Crystal record: NiGaAlO4 (Imma)

The starting structure is that of ZnFeGaO4 (Imma), with Zn replaced by Ni, and Fe replaced by Al.

VASP relaxed the atoms and the lattice in PBE+U, with PBE PAW potentials (O, Al, Ni_pv, Ga_d), a 520 eV cutoff, Gaussian smearing of 0.05 eV, U = 6.2 eV on Ni d and 5×5×5 k-points along the computed cell's own vectors. r2SCAN was run once at that geometry, with no U, from the same starting spins. The spins are collinear and spin–orbit coupling is left out, so no moment has an orbital part. An atom's moment is the part within a sphere round it, so the atoms' moments needn't add up to the cell's. In a test, such moments on V to Ni lay typically 0.2 to 0.4 μB from measured ordered moments. In a test, a search of spin orders like the one below ended with antiparallel spins for three in four known antiferromagnets, and with parallel ones for seven in eight ferromagnets.

Computing times, on virtual CPUs of a shared server
Method | k-points | Work | Runs | Total CPU time
PBE+U (VASP) | 5×5×5 | 1 cell of 14 atoms, relaxed | 8 | 7.2 h
r2SCAN (VASP) | 5×5×5 | 1 cell of 14 atoms, fixed geometry | 1 | 19 min
A total includes any relaxation, mostly from another method's geometry, and further runs for band edges, spin states, other properties or references, whose cells and meshes can differ.

The PBE+U formation energy is against the pure elements, each relaxed by the same method but with no U on Ni. It includes the fitted corrections of Wang et al. (2021) that the Materials Project uses: −0.687 eV for each O and −2.541 eV for each Ni. In a test on known compounds, such values lay typically 0.05 eV per atom from measured enthalpies, and over 0.18 in one case of ten. It doesn't show whether the crystal is stable against other compounds.

Net spin moment of the 14-atom cell: PBE+U gives 0.00 μB, r2SCAN gives 0.00 μB
Formation energy: PBE+U gives −2.362 eV/atom
Volume: PBE+U gives 10.23 Å³ per atom

In PBE+U the state given has antiparallel spins that cancel, and a gap at the computed k-points. Its spins started with sizes of 3 μB on Ni. The crystal was first relaxed from a start with parallel spins, and two other patterns of signs were then tried at that geometry. The lower lay 3 meV per atom of Ni below the first state, so it was relaxed in its turn and is the one given. The first had parallel spins, with a net moment of 4.00 μB for this cell. So small a difference leaves the true order open. The relaxation kept the symmetry of the atoms and their starting spins. Any distortions of under 0.02 Å were then averaged out.

The crystal is orthorhombic (Imma). Its 14-atom cell in extended XYZ format, in Å:
14
Lattice="-3.0128 2.9008 4.0984 3.0128 -2.9008 4.0984 3.0128 2.9008 -4.0984" pbc="T T T"
O 4.297 1.45 0.045
O 1.728 1.45 0.045
O -1.284 1.45 4.053
O 1.284 1.45 4.053
O 3.013 0.115 1.933
O 3.013 2.786 1.933
O 0 2.786 2.166
O 0 0.115 2.166
Al 0 0 4.098
Al 3.013 0 0
Ni 3.013 -1.45 3.136
Ni 0 4.351 0.962
Ga 1.506 1.45 2.049
Ga -1.506 1.45 2.049

Spin moments in μB, in the same order of atoms:
PBE+U: 0.02 0.02 −0.02 −0.02 0.04 0.04 −0.04 −0.04 0.00 0.00 1.81 −1.81 0.00 0.00
r2SCAN: 0.03 0.03 −0.03 −0.03 0.06 0.06 −0.06 −0.06 0.00 0.00 1.70 −1.70 0.00 0.00